Relaxed structures: LiInO2

In LiInO2, every O atom was replaced by S or Se. Each began in the structure of LiInO2, and the atoms and the lattice relaxed within its symmetry.

LiInO2 (R-3m), relaxed in r2SCAN (VASP):
{"group": "R-3m", "cell": {"a": 3.179, "c": 14.927}, "sites": [["In", "3b", 0, 0, 0.5], ["Li", "3a", 0, 0, 0], ["O", "6c", 0, 0, 0.247]]}

LiInO2 (R-3m), relaxed in r2SCAN+rVV10 (VASP):
{"group": "R-3m", "cell": {"a": 3.173, "c": 14.872}, "sites": [["In", "3b", 0, 0, 0.5], ["Li", "3a", 0, 0, 0], ["O", "6c", 0, 0, 0.2473]]}

LiInO2 (R-3m), relaxed in PBEsol+D3 (SIESTA):
{"group": "R-3m", "cell": {"a": 3.172, "c": 14.884}, "sites": [["In", "3b", 0, 0, 0.5], ["Li", "3a", 0, 0, 0], ["O", "6c", 0, 0, 0.2487]]}

LiInS2 (R-3m), relaxed in r2SCAN (VASP):
{"group": "R-3m", "cell": {"a": 3.746, "c": 18.463}, "sites": [["In", "3b", 0, 0, 0.5], ["Li", "3a", 0, 0, 0], ["S", "6c", 0, 0, 0.2479]]}

LiInS2 (R-3m), relaxed in r2SCAN+rVV10 (VASP):
{"group": "R-3m", "cell": {"a": 3.736, "c": 18.384}, "sites": [["In", "3b", 0, 0, 0.5], ["Li", "3a", 0, 0, 0], ["S", "6c", 0, 0, 0.2483]]}

LiInS2 (R-3m), relaxed in PBEsol+D3 (SIESTA):
{"group": "R-3m", "cell": {"a": 3.72, "c": 18.134}, "sites": [["In", "3b", 0, 0, 0.5], ["Li", "3a", 0, 0, 0], ["S", "6c", 0, 0, 0.2501]]}

LiInSe2 (R-3m), relaxed in r2SCAN (VASP):
{"group": "R-3m", "cell": {"a": 3.924, "c": 19.436}, "sites": [["In", "3b", 0, 0, 0.5], ["Li", "3a", 0, 0, 0], ["Se", "6c", 0, 0, 0.2482]]}
